Relaxed structures: Ba5SSe4

A uniaxial stress strained Ba5SSe4 along [010]. Positive strain is tensile. The atoms and the rest of the lattice relaxed, so that the only stress is the imposed one.

Ba5SSe4 (Immm), relaxed in optPBE-vdW (VASP):
{"group": "Immm", "cell": {"a": 4.676, "b": 6.622, "c": 23.404}, "sites": [["Ba", "2a", 0, 0, 0], ["Ba", "4i", 0, 0, 0.2007], ["Ba", "4i", 0, 0, 0.4038], ["S", "2d", 0, 0.5, 0], ["Se", "4j", 0, 0.5, 0.1983], ["Se", "4j", 0, 0.5, 0.4004]]}

Ba5SSe4 (Immm), +0.8% uniaxial strain along [010], relaxed in r2SCAN (our DFT code):
{"group": "Immm", "cell": {"a": 4.661, "b": 6.66, "c": 23.323}, "sites": [["Ba", "2a", 0, 0, 0], ["Ba", "4i", 0, 0, 0.2006], ["Ba", "4i", 0, 0, 0.4036], ["S", "2d", 0, 0.5, 0], ["Se", "4j", 0, 0.5, 0.1984], ["Se", "4j", 0, 0.5, 0.4005]]}

Ba5SSe4 (Immm), +0.8% uniaxial strain along [010], relaxed in PBEsol (our DFT code):
{"group": "Immm", "cell": {"a": 4.592, "b": 6.562, "c": 22.98}, "sites": [["Ba", "2a", 0, 0, 0], ["Ba", "4i", 0, 0, 0.2007], ["Ba", "4i", 0, 0, 0.4037], ["S", "2d", 0, 0.5, 0], ["Se", "4j", 0, 0.5, 0.1983], ["Se", "4j", 0, 0.5, 0.4004]]}

Ba5SSe4 (Immm), +0.8% uniaxial strain along [010], relaxed in LDA (SIESTA):
{"group": "Immm", "cell": {"a": 4.546, "b": 6.494, "c": 22.749}, "sites": [["Ba", "2a", 0, 0, 0], ["Ba", "4i", 0, 0, 0.2007], ["Ba", "4i", 0, 0, 0.4035], ["S", "2d", 0, 0.5, 0], ["Se", "4j", 0, 0.5, 0.1983], ["Se", "4j", 0, 0.5, 0.4003]]}

Ba5SSe4 (Immm), +1.6% uniaxial strain along [010], relaxed in r2SCAN (our DFT code):
{"group": "Immm", "cell": {"a": 4.656, "b": 6.713, "c": 23.298}, "sites": [["Ba", "2a", 0, 0, 0], ["Ba", "4i", 0, 0, 0.2007], ["Ba", "4i", 0, 0, 0.4036], ["S", "2d", 0, 0.5, 0], ["Se", "4j", 0, 0.5, 0.1984], ["Se", "4j", 0, 0.5, 0.4005]]}

Ba5SSe4 (Immm), +1.6% uniaxial strain along [010], relaxed in PBEsol (our DFT code):
{"group": "Immm", "cell": {"a": 4.588, "b": 6.614, "c": 22.957}, "sites": [["Ba", "2a", 0, 0, 0], ["Ba", "4i", 0, 0, 0.2007], ["Ba", "4i", 0, 0, 0.4037], ["S", "2d", 0, 0.5, 0], ["Se", "4j", 0, 0.5, 0.1983], ["Se", "4j", 0, 0.5, 0.4004]]}

Ba5SSe4 (Immm), +1.6% uniaxial strain along [010], relaxed in optPBE-vdW (VASP):
{"group": "Immm", "cell": {"a": 4.667, "b": 6.728, "c": 23.355}, "sites": [["Ba", "2a", 0, 0, 0], ["Ba", "4i", 0, 0, 0.2007], ["Ba", "4i", 0, 0, 0.4038], ["S", "2d", 0, 0.5, 0], ["Se", "4j", 0, 0.5, 0.1983], ["Se", "4j", 0, 0.5, 0.4004]]}

Ba5SSe4 (Immm), +1.6% uniaxial strain along [010], relaxed in LDA (SIESTA):
{"group": "Immm", "cell": {"a": 4.541, "b": 6.545, "c": 22.727}, "sites": [["Ba", "2a", 0, 0, 0], ["Ba", "4i", 0, 0, 0.2007], ["Ba", "4i", 0, 0, 0.4036], ["S", "2d", 0, 0.5, 0], ["Se", "4j", 0, 0.5, 0.1983], ["Se", "4j", 0, 0.5, 0.4003]]}

Ba5SSe4 (Immm), +2.4% uniaxial strain along [010], relaxed in r2SCAN (our DFT code):
{"group": "Immm", "cell": {"a": 4.651, "b": 6.766, "c": 23.273}, "sites": [["Ba", "2a", 0, 0, 0], ["Ba", "4i", 0, 0, 0.2007], ["Ba", "4i", 0, 0, 0.4036], ["S", "2d", 0, 0.5, 0], ["Se", "4j", 0, 0.5, 0.1984], ["Se", "4j", 0, 0.5, 0.4005]]}

Ba5SSe4 (Immm), +2.4% uniaxial strain along [010], relaxed in PBEsol (our DFT code):
{"group": "Immm", "cell": {"a": 4.583, "b": 6.666, "c": 22.934}, "sites": [["Ba", "2a", 0, 0, 0], ["Ba", "4i", 0, 0, 0.2007], ["Ba", "4i", 0, 0, 0.4037], ["S", "2d", 0, 0.5, 0], ["Se", "4j", 0, 0.5, 0.1983], ["Se", "4j", 0, 0.5, 0.4004]]}

Ba5SSe4 (Immm), +2.4% uniaxial strain along [010], relaxed in optPBE-vdW (VASP):
{"group": "Immm", "cell": {"a": 4.662, "b": 6.781, "c": 23.332}, "sites": [["Ba", "2a", 0, 0, 0], ["Ba", "4i", 0, 0, 0.2007], ["Ba", "4i", 0, 0, 0.4038], ["S", "2d", 0, 0.5, 0], ["Se", "4j", 0, 0.5, 0.1983], ["Se", "4j", 0, 0.5, 0.4004]]}

Ba5SSe4 (Immm), +2.4% uniaxial strain along [010], relaxed in LDA (SIESTA):
{"group": "Immm", "cell": {"a": 4.537, "b": 6.597, "c": 22.706}, "sites": [["Ba", "2a", 0, 0, 0], ["Ba", "4i", 0, 0, 0.2007], ["Ba", "4i", 0, 0, 0.4036], ["S", "2d", 0, 0.5, 0], ["Se", "4j", 0, 0.5, 0.1983], ["Se", "4j", 0, 0.5, 0.4003]]}

Ba5SSe4 (Immm), +2.4% uniaxial strain along [010], other dimensions held, relaxed in r2SCAN (our DFT code):
{"group": "Immm", "cell": {"a": 4.666, "b": 6.766, "c": 23.348}, "sites": [["Ba", "2a", 0, 0, 0], ["Ba", "4i", 0, 0, 0.2006], ["Ba", "4i", 0, 0, 0.4036], ["S", "2d", 0, 0.5, 0], ["Se", "4j", 0, 0.5, 0.1985], ["Se", "4j", 0, 0.5, 0.4005]]}

Ba5SSe4 (Immm), +2.4% uniaxial strain along [010], other dimensions held, relaxed in PBEsol (our DFT code):
{"group": "Immm", "cell": {"a": 4.597, "b": 6.666, "c": 23.004}, "sites": [["Ba", "2a", 0, 0, 0], ["Ba", "4i", 0, 0, 0.2007], ["Ba", "4i", 0, 0, 0.4037], ["S", "2d", 0, 0.5, 0], ["Se", "4j", 0, 0.5, 0.1984], ["Se", "4j", 0, 0.5, 0.4004]]}

Ba5SSe4 (Immm), +2.4% uniaxial strain along [010], other dimensions held, relaxed in optPBE-vdW (VASP):
{"group": "Immm", "cell": {"a": 4.676, "b": 6.781, "c": 23.404}, "sites": [["Ba", "2a", 0, 0, 0], ["Ba", "4i", 0, 0, 0.2007], ["Ba", "4i", 0, 0, 0.4038], ["S", "2d", 0, 0.5, 0], ["Se", "4j", 0, 0.5, 0.1984], ["Se", "4j", 0, 0.5, 0.4005]]}

Ba5SSe4 (Immm), +2.4% uniaxial strain along [010], other dimensions held, relaxed in LDA (SIESTA):
{"group": "Immm", "cell": {"a": 4.55, "b": 6.597, "c": 22.771}, "sites": [["Ba", "2a", 0, 0, 0], ["Ba", "4i", 0, 0, 0.2007], ["Ba", "4i", 0, 0, 0.4036], ["S", "2d", 0, 0.5, 0], ["Se", "4j", 0, 0.5, 0.1983], ["Se", "4j", 0, 0.5, 0.4003]]}
